Computed properties of Mn3Hg3S4Te2 (P3m1)

This crystal was built from Cd3Hg3S4Te2 (P3m1; itself made from CdS by substitution) by replacing Cd by Zn, then replacing Zn by Mn.

VASP relaxed the cell in r2SCAN, with PBE PAW potentials (S, Mn_pv, Te, Hg), a 500 eV cutoff, Gaussian smearing of 0.1 eV. A copy was also relaxed with PBEsol (VASP) and the machine-learned potential MACE-MPA-0.

Computing times, on virtual CPUs of a shared Intel Xeon server
Method | k-points | One run
r2SCAN (VASP) | 10×10×2 | not given
r2SCAN (GPAW) | 10×10×2 | 10 min on 8 CPUs
PBEsol (VASP) | 10×10×2 | not given
HSE06 (VASP) | 6×6×1 | not given
MACE-MPA-0 | n/a | under 1 s on 1 CPU
PBEsol+DMFT (w2dynamics) | 10×10×2 | not given
One run is the wall time to compute the 12-atom cell from scratch, at fixed geometry with those k-points, plus any analysis of its bands, orbitals and charges, which differs between methods. DMFT's k-points and times are for primitive cells, which can have fewer atoms, and one run covers its bands and all the iterations of its loop.

The formation energy's elemental references include antiferromagnetic fcc Mn and the S8 molecule. The density of states is a broadened average over interpolated bands, and can be 20% or more from the value at the Fermi level itself. The spins were started parallel, and another order may lie lower.

The crystal is trigonal (P3m1). Its primitive cell in POSCAR format:
Mn3Hg3S4Te2
1.0
4.2512 0 0
-2.1256 3.6817 0
0 0 20.6709
S Mn Te Hg
4 3 2 3
Direct
0.6667 0.3333 0.1196
0 0 0.6296
0.6667 0.3333 0.4648
0 0 0.9752
0 0 0.145
0.6667 0.3333 0.0015
0.6667 0.3333 0.6548
0 0 0.2789
0.6667 0.3333 0.7887
0 0 0.5035
0.6667 0.3333 0.3413
0 0 0.8511

Property | r2SCAN | PBEsol | MACE-MPA-0
Formation energy (eV/atom) | −0.518 | −0.167 | −0.268
Spin moment per atom (μB) | 1.25 | 1.24 | n/a
Volume per atom (Å³) | 26.96 | 25.69 | 27.82
Bulk modulus (GPa) | n/a | n/a | 39
Density of states within 0.4 eV of E_F (states/eV per atom) | 0.05 | 0.29 | n/a

It has no band gap in r2SCAN. Dynamical mean-field theory (PBEsol+DMFT in w2dynamics; U = 6 eV and J = 0.76 eV on Mn d; a static U of 3 eV on S p and 2 eV on Te p) describes the paramagnet at 600 K. Such results depend on U and J, and some true Mott insulators stay metals. The paramagnet is a semimetal, or has a gap too narrow to survive at this temperature. It has unscreened d moments of up to 4.6 μB.

At 0 K, MACE-MPA-0 finds no imaginary vibration in a supercell of 48 atoms.